Relaxed structures: KRb2VO4

In KRb2VO4 at 2.5 GPa, every K atom was replaced by Ag or Cs. Each began in the structure of KRb2VO4, and the atoms and the lattice relaxed at 2.5 GPa within its symmetry.

KRb2VO4 (I-42m), at 2.5 GPa, relaxed in r2SCAN+D3(BJ)-ATM:
{"group": "I-42m", "cell": {"a": 6.713, "c": 6.729}, "sites": [["K", "2a", 0, 0, 0], ["O", "8i", 0.1473, 0.1473, 0.3533], ["Rb", "4d", 0, 0.5, 0.25], ["V", "2b", 0, 0, 0.5]]}

AgRb2VO4 (I-42m), at 2.5 GPa, relaxed in r2SCAN:
{"group": "I-42m", "cell": {"a": 6.877, "c": 6.075}, "sites": [["Ag", "2a", 0, 0, 0], ["O", "8i", 0.1428, 0.1428, 0.3336], ["Rb", "4d", 0, 0.5, 0.25], ["V", "2b", 0, 0, 0.5]]}

AgRb2VO4 (I-42m), at 2.5 GPa, relaxed in PBEsol:
{"group": "I-42m", "cell": {"a": 6.843, "c": 5.977}, "sites": [["Ag", "2a", 0, 0, 0], ["O", "8i", 0.144, 0.144, 0.3314], ["Rb", "4d", 0, 0.5, 0.25], ["V", "2b", 0, 0, 0.5]]}

CsRb2VO4 (I-42m), at 2.5 GPa, relaxed in r2SCAN:
{"group": "I-42m", "cell": {"a": 6.623, "c": 7.463}, "sites": [["Cs", "2a", 0, 0, 0], ["O", "8i", 0.1509, 0.1509, 0.3701], ["Rb", "4d", 0, 0.5, 0.25], ["V", "2b", 0, 0, 0.5]]}

CsRb2VO4 (I-42m), at 2.5 GPa, relaxed in PBEsol:
{"group": "I-42m", "cell": {"a": 6.58, "c": 7.382}, "sites": [["Cs", "2a", 0, 0, 0], ["O", "8i", 0.1516, 0.1516, 0.3682], ["Rb", "4d", 0, 0.5, 0.25], ["V", "2b", 0, 0, 0.5]]}

CsRb2VO4 (I-42m), at 2.5 GPa, relaxed in r2SCAN+D3(BJ)-ATM:
{"group": "I-42m", "cell": {"a": 6.602, "c": 7.424}, "sites": [["Cs", "2a", 0, 0, 0], ["O", "8i", 0.1514, 0.1514, 0.3698], ["Rb", "4d", 0, 0.5, 0.25], ["V", "2b", 0, 0, 0.5]]}
